Relaxed structures: Tl2PbZrS4

One point defect at a time was put into Tl2PbZrS4: S vacancy (1-fold site); Zr-on-Pb antisite; H interstitial. The perfect cell has 32 atoms. Its lattice was held, and the atoms relaxed.

A neutral Zr-on-Pb antisite in Tl2PbZrS4 (C2/c), 32-atom cell, spin-polarized, relaxed in r2SCAN:
32
Lattice="0 -8.2722 0 -7.7794 -4.1361 -0.0044 4.4385 0 -12.9162" pbc="T T T"
S -1.856 -9.09 -12.888
S -1.813 -5.448 -12.912
S 2.892 -3.169 -12.84
S 2.852 -7.217 -12.574
Tl -0.085 -3.125 -11.418
Zr 3.884 -5.058 -11.302
Zr 3.884 -1.239 -11.302
Tl 0.073 -7.261 -11.19
S -2.864 -11.353 -10.034
S -2.904 -7.305 -9.767
S 1.844 -4.954 -9.72
S 1.801 -1.312 -9.696
Tl -1.061 -5.149 -8.172
Pb -4.984 -11.38 -8.122
Tl -1.167 -9.404 -8.106
Zr -4.933 -7.226 -8.121
S -3.828 -5.433 -6.707
S -4.045 -9.105 -6.495
S 0.775 -3.222 -6.52
S 0.466 -6.903 -6.193
Tl -2.183 -3.055 -4.934
Tl -2.267 -7.191 -4.758
Zr 1.664 -5.123 -4.844
Pb 1.664 -0.988 -4.844
S -4.916 -11.039 -3.498
S -5.226 -7.358 -3.172
S -0.406 -4.969 -3.197
S -0.622 -1.297 -2.984
Pb 0.533 -7.244 -1.57
Tl -3.284 -5.267 -1.585
Zr 0.483 -3.089 -1.57
Tl -3.389 -9.285 -1.52

A neutral Zr-on-Pb antisite in Tl2PbZrS4 (C2/c), 32-atom cell, spin-polarized, relaxed in PBEsol:
32
Lattice="0 -8.1529 0 -7.6304 -4.0764 0.0072 4.3726 0 -12.7433" pbc="T T T"
S -1.767 -8.961 -12.696
S -1.736 -5.364 -12.713
S 2.816 -3.104 -12.657
S 2.799 -7.127 -12.39
Tl -0.076 -3.08 -11.272
Zr 3.826 -4.971 -11.15
Zr 3.826 -1.21 -11.15
Tl 0.097 -7.157 -11.021
S -2.777 -11.204 -9.904
S -2.794 -7.18 -9.636
S 1.788 -4.885 -9.598
S 1.758 -1.287 -9.58
Tl -1.042 -5.065 -8.062
Tl -1.106 -9.252 -7.985
Zr -4.817 -7.144 -8.019
Pb 2.741 -7.149 -8
S -3.73 -5.348 -6.603
S -3.926 -8.985 -6.394
S 0.748 -3.176 -6.441
S 0.452 -6.818 -6.124
Tl -2.139 -3.017 -4.871
Zr 1.64 -5.031 -4.779
Pb 1.64 -0.97 -4.779
Tl -2.211 -7.093 -4.68
S -4.803 -10.895 -3.426
S -0.425 -4.909 -3.156
S -5.099 -7.252 -3.109
S -0.621 -1.272 -2.947
Pb -7.092 -11.225 -1.551
Tl -3.245 -5.176 -1.565
Tl -3.309 -9.141 -1.488
Zr 0.466 -3.068 -1.531

A neutral H interstitial in Tl2PbZrS4 (C2/c), 32-atom cell, spin-polarized, relaxed in r2SCAN:
33
Lattice="0 -8.2722 0 -7.7794 -4.1361 -0.0044 4.4385 0 -12.9162" pbc="T T T"
S -1.83 -9.105 -12.915
S 2.601 -6.635 -12.815
H 2.533 -7.848 -12.221
Tl 0.062 -3.073 -11.417
Pb -3.737 -5.381 -11.252
Zr -3.806 -9.142 -11.216
Tl -0.115 -7.181 -11.184
S -2.754 -11.074 -9.994
S 1.882 -4.945 -9.679
S -2.88 -7.384 -9.595
S 1.635 -1.331 -9.472
Tl -1.031 -5.114 -8.154
Pb -4.983 -11.383 -8.118
Tl -1.094 -9.38 -8.001
Zr 2.752 -3.111 -8.014
S -3.833 -5.441 -6.678
S 0.711 -3.226 -6.455
S -4.06 -9.123 -6.447
S 0.495 -6.9 -6.268
Zr 1.655 -5.101 -4.884
Tl -2.188 -3.055 -4.938
Pb 1.649 -0.975 -4.874
Tl -2.243 -7.215 -4.779
S -4.972 -11.027 -3.457
S -5.18 -7.383 -3.252
S -0.378 -4.999 -3.249
S -0.612 -1.314 -2.992
Tl -3.493 -5.045 -1.944
Pb -7.183 -11.367 -1.658
Zr 0.549 -3.143 -1.653
Tl -3.413 -9.299 -1.569
S -6.02 -5.485 -0.257
S -1.478 -3.298 -0.018

A neutral H interstitial in Tl2PbZrS4 (C2/c), 32-atom cell, spin-polarized, relaxed in PBEsol:
33
Lattice="0 -8.1529 0 -7.6304 -4.0764 0.0072 4.3726 0 -12.7433" pbc="T T T"
S -1.743 -8.966 -12.715
S 2.559 -6.526 -12.647
H 2.572 -7.799 -12.126
Tl 0.053 -3.032 -11.277
Zr -3.717 -8.994 -11.051
Pb -3.647 -5.31 -11.078
Tl -0.052 -7.068 -11.021
S -2.681 -10.931 -9.855
S 1.824 -4.874 -9.559
S -2.764 -7.285 -9.419
S 1.588 -1.306 -9.353
Pb 2.74 -7.149 -8.002
Tl -1.018 -5.025 -8.039
Tl -1.06 -9.25 -7.882
Zr 2.71 -3.077 -7.909
S -3.732 -5.348 -6.574
S 0.678 -3.166 -6.367
S -3.951 -8.999 -6.35
S 0.47 -6.809 -6.19
Tl -2.158 -3.006 -4.87
Zr 1.624 -5.008 -4.814
Pb 1.623 -0.944 -4.797
Tl -2.188 -7.115 -4.702
S -4.854 -10.864 -3.394
S -5.048 -7.272 -3.188
S -0.405 -4.929 -3.213
S -0.619 -1.281 -2.949
Tl -3.409 -4.966 -1.925
Pb -7.055 -11.205 -1.608
Zr 0.542 -3.111 -1.628
Tl -3.332 -9.169 -1.529
S -5.892 -5.39 -0.238
S -1.494 -3.268 -0.031
